Relaxed structures: CrZn3As2Cl2

Shear strain was applied to CrZn3As2Cl2 between [010] and [001]. The strain is the decrease of the right angle between them, in hundredths of a radian. Indices refer to the conventional cell of the ordered crystal (Cmm2). Only the atoms relaxed in the strained cells.

CrZn3As2Cl2 (Cmm2), +2.25% shear strain between [010] and [001], spin-polarized, relaxed in PBEsol:
{"group": "Cm", "cell": {"a": 8.843, "b": 8.018, "c": 4.427, "beta": 91.29}, "sites": [["As", "4b", 0.4998, 0.2996, 0.746], ["Cl", "2a", 0.2258, 0.5, 0.2021], ["Cl", "2a", 0.277, 0, 0.2014], ["Cr", "2a", 0.0016, 0, 0.2222], ["Zn", "2a", 0.0008, 0.5, 0.8049], ["Zn", "4b", 0.2476, 0.2494, 0.5387]]}

CrZn3As2Cl2 (Cmm2), +4.5% shear strain between [010] and [001], spin-polarized, relaxed in PBEsol:
{"group": "Cm", "cell": {"a": 8.844, "b": 8.018, "c": 4.427, "beta": 92.58}, "sites": [["As", "4b", 0.4996, 0.2996, 0.7462], ["Cl", "2a", 0.2274, 0.5, 0.2023], ["Cl", "2a", 0.2784, 0, 0.2013], ["Cr", "2a", 0.0034, 0, 0.2226], ["Zn", "2a", 0.0013, 0.5, 0.8042], ["Zn", "4b", 0.2452, 0.2489, 0.5385]]}

CrZn3As2Cl2 (Cmm2), +6.75% shear strain between [010] and [001], spin-polarized, relaxed in PBEsol:
{"group": "Cm", "cell": {"a": 8.847, "b": 8.018, "c": 4.429, "beta": 93.87}, "sites": [["As", "4b", 0.4994, 0.2995, 0.7466], ["Cl", "2a", 0.2289, 0.5, 0.2027], ["Cl", "2a", 0.2796, 0, 0.2011], ["Cr", "2a", 0.005, 0, 0.2232], ["Zn", "2a", 0.0021, 0.5, 0.8031], ["Zn", "4b", 0.2428, 0.2483, 0.5384]]}
